HfInS2 (R-3m)

HfInS2 was derived from HfInSe2 (C2/m) by replacing Se by S.

We optimised the atoms and lattice with plane-wave r2SCAN in our DFT code, keeping the symmetry. For comparison we relaxed it with PBEsol (our DFT code).

Computing times, on virtual CPUs of a shared AMD EPYC server
Method | k-points | One run
r2SCAN (our DFT code) | 13×13×13 | 72 s on 1 CPU
PBEsol (our DFT code) | 13×13×13 | 41 s on 1 CPU
OFR2 (VASP) | 13×13×13 | not given
r2SCAN+SOC (our DFT code) | 13×13×13 | 76 s on 2 CPUs
HSE06 (our DFT code) | 11×11×11 | 33 s on 12 CPUs
RPA@r2SCAN (VASP) | n/a | not given
One run is the wall time to compute the 4-atom cell from scratch, at fixed geometry with those k-points, plus any analysis of its bands, orbitals and charges, which differs between methods. The RPA's time for a cell covers about twenty starts of its program, on the primitive cell and several k-meshes, which count as one run.

The formation energy's elemental references include the S8 molecule. The plasma energy is the unscreened one, from the bands' slopes on the Fermi surface, which was sampled on a fine grid of its own, and not on the k-mesh. It is not the plasmon's energy, which is shifted by transitions between bands. Among metals that have been measured, Drude fits to optical data mostly come within 10% of such values for simple and noble metals. They are up to about 40% lower for transition metals and their compounds, and lower still for strongly correlated ones. The mean over directions is a root mean square, and can be far from the value in any one direction: here the values in the basal plane and along c differ by a factor of up to 2.6. Spin-orbit coupling can matter with Hf: in tests on metals with 5d elements, it lowered the plasma energy by 5% typically and 17% at most. The product ρλ of resistivity and mean free path follows from the Fermi surface alone, which was sampled on a fine grid of its own, and not on the k-mesh. It assumes one mean free path λ for all electrons, and gives neither ρ nor λ by itself. The smaller it is, the less resistivity a thin film's or wire's surfaces add. As a guide to real films it is rough: among metals that have been measured, fits to resistivity against thickness match it for some, and are larger for most, at times tenfold. The mean over directions is a harmonic one, and can be far from the value in any one direction: here the values in the basal plane and along c differ by a factor of up to 5.7. Spin-orbit coupling can matter with Hf: in tests on W and Pt, it raised ρλ by 10 to 25%.

Formation energy (eV/atom): r2SCAN gives −1.322, PBEsol gives −1.169
Volume per atom (Å³): r2SCAN gives 24.55, PBEsol gives 23.30
Drude plasma energy (mean over directions), in eV: r2SCAN gives 4.33, PBEsol gives 4.49
Resistivity times mean free path, ρλ (mean over directions), in 10⁻¹⁶ Ω m²: r2SCAN gives 18.8, PBEsol gives 17.4

It has no band gap in r2SCAN, and the states at the Fermi level are mainly Hf d and In p. It has none in HSE06 either.

At 0 K, PBEsol finds an imaginary vibration in a supercell of 256 atoms, which may only come from too few k-points. The RPA's numerical error is about 5 meV per atom in a crystal with a clear gap and 15 in one without, or at times three times that, so it doesn't resolve smaller differences. In RPA@r2SCAN (VASP), at the r2SCAN geometry, this crystal's formation energy from the elements is −1.304 eV/atom.

data_HfInS2
_symmetry_space_group_name_H-M 'R-3m'
_symmetry_Int_Tables_number 166
_cell_length_a 3.558
_cell_length_b 3.558
_cell_length_c 26.872
_cell_angle_alpha 90
_cell_angle_beta 90
_cell_angle_gamma 120
loop_
_atom_site_label
_atom_site_fract_x
_atom_site_fract_y
_atom_site_fract_z
S1 0 0 0.1111
In1 0 0 0
Hf1 0 0 0.5